Crystal record: RbLiH2Br4 (I222)

This crystal was derived from RbLiH2Cl4 (I222) by replacing Cl by Br.

Method
GPAW relaxed the cell in PBEsol, with GPAW's PBE PAW data sets, plane waves to 450 eV, Gaussian smearing of 0.02 eV. A copy was also relaxed with the hybrid HSE06 (VASP) and the machine-learned potential PET-MAD-S 1.6.

Computing times, on virtual CPUs of a shared Intel Xeon server
Method | k-points | One run
PBEsol (GPAW) | 6×6×6 | 2.1 min on 2 CPUs
r2SCAN (GPAW) | 6×6×6 | 2.9 min on 4 CPUs
TASK (VASP) | 6×6×6 | not given
revM06 (VASP) | 3×3×3 | not given
HSE06 (VASP) | 3×3×3 | not given
PET-MAD-S 1.6 | n/a | under 1 s on 1 CPU
One run is the wall time to compute the 8-atom cell from scratch, at fixed geometry with those k-points, plus any analysis of its bands, orbitals and charges, which differs between methods. Semilocal runs correct the energies, forces and stresses of revM06 (VASP) and HSE06 (VASP) for a coarse k-mesh, and a single run's time leaves them out.

The formation energy's elemental references include the Br2 molecule. The HSE06 k-mesh is coarse, which can put its gap about 0.05 eV off.

Structure
The crystal is orthorhombic (I222). Its primitive cell in extended XYZ format, in Å:
8
Lattice="-3.0297 4.0022 4.3796 3.0297 -4.0022 4.3796 3.0297 4.0022 -4.3796" pbc="T T T"
H 0 4.002 1.483
H 3.03 0 2.897
Li 0 0 4.38
Br 1.312 2.903 -1.561
Br 1.717 1.1 2.819
Br 1.312 5.102 1.561
Br 1.717 -1.1 5.94
Rb 0 0 0

Properties
Property | Method and value
Band gap (eV) | PBEsol gives 4.40, HSE06 gives 5.54
Formation energy (eV/atom) | PBEsol gives −1.095, HSE06 gives −1.065, PET-MAD-S 1.6 gives −1.152
Volume per atom (Å³) | PBEsol gives 26.55, HSE06 gives 28.50, PET-MAD-S 1.6 gives 27.33
Bulk modulus (GPa) | PBEsol gives 12, PET-MAD-S 1.6 gives 12
Harmonic-mean electron mass (m_e) | PBEsol gives 0.373, HSE06 gives 0.396

In PBEsol the gap is direct; the valence edge is mainly Br p. TASK in the program VASP disagrees on the band gap, giving 7.06 eV.

Stability
At 0 K, PBEsol finds no imaginary vibration at the zone centre, though local-orbital PBEsol+D3 in the program SIESTA finds almost no stiffness against one strain.